Computed properties of ZrTiAu (Imma)

This crystal was built from ZrTiIr (Imma) by replacing Ir by Au.

Method
r2SCAN: meta-GGA DFT (our DFT code), gave the structure
PBEsol: plane-wave DFT (our DFT code), relaxed for itself

Computing times, on virtual CPUs of a shared AMD EPYC server
Method | k-points | One run
r2SCAN (our DFT code) | 10×10×10 | 72 s on 1 CPU
PBEsol (our DFT code) | 10×10×10 | 61 s on 1 CPU
OFR2 (VASP) | 10×10×10 | not given
revTPSS (VASP) | 10×10×10 | not given
HSE06 (our DFT code) | 8×8×8 | 95 s on 8 CPUs
HISS (our DFT code) | 8×8×8 | 66 s on 8 CPUs
PBEsol+DMFT (w2dynamics) | 8×8×8 | not given
One run is the wall time to compute the 6-atom cell from scratch, at fixed geometry with those k-points, plus any analysis of its bands, orbitals and charges, which differs between methods. DMFT's k-points and times are for primitive cells, which can have fewer atoms, and one run covers its bands and all the iterations of its loop.

The plasma energy is the unscreened one, from the bands' slopes on the Fermi surface, which was sampled on a fine grid of its own, and not on the k-mesh. It is not the plasmon's energy, which is shifted by transitions between bands. Among metals that have been measured, Drude fits to optical data mostly come within 10% of such values for simple and noble metals. They are up to about 40% lower for transition metals and their compounds, and lower still for strongly correlated ones. The mean over directions is a root mean square. Spin-orbit coupling can matter with Au: in tests on metals with 5d elements, it lowered the plasma energy by 5% typically and 17% at most. The product ρλ of resistivity and mean free path follows from the Fermi surface alone, which was sampled on a fine grid of its own, and not on the k-mesh. It assumes one mean free path λ for all electrons, and gives neither ρ nor λ by itself. The smaller it is, the less resistivity a thin film's or wire's surfaces add. As a guide to real films it is rough: among metals that have been measured, fits to resistivity against thickness match it for some, and are larger for most, at times tenfold. The mean over directions is a harmonic one. Spin-orbit coupling can matter with Au: in tests on W and Pt, it raised ρλ by 10 to 25%.

Structure
The crystal is orthorhombic (Imma). Its primitive cell in extended XYZ format, in Å:
6
Lattice="-2.6315 2.8245 3.8056 2.6315 -2.8245 3.8056 2.6315 2.8245 -3.8056" pbc="T T T"
Ti 1.316 1.412 1.903
Ti -1.316 1.412 1.903
Zr 0 1.412 4.739
Zr 2.632 1.412 -0.933
Au 0 0 0
Au 0 2.825 0

Properties
Formation energy (eV/atom): r2SCAN gives −0.350, PBEsol gives −0.362
Volume per atom (Å³): r2SCAN gives 18.86, PBEsol gives 18.33
Drude plasma energy (mean over directions), in eV: r2SCAN gives 3.54, PBEsol gives 3.51
Resistivity times mean free path, ρλ (mean over directions), in 10⁻¹⁶ Ω m²: r2SCAN gives 10.9, PBEsol gives 10.4

It has no band gap in r2SCAN, and the states at the Fermi level are mainly Zr d and Ti d. It has none in HSE06 or HISS either. Dynamical mean-field theory (PBEsol+DMFT in w2dynamics; U = 3.7 eV and J = 0.57 eV on Ti d) describes the paramagnet at 600 K. Such results depend on U and J. The paramagnet is a Fermi liquid. It has a mass enhancement of 1.1 and no large unscreened d moment.

Stability
At 0 K, r2SCAN finds no imaginary vibration in a supercell of 48 atoms.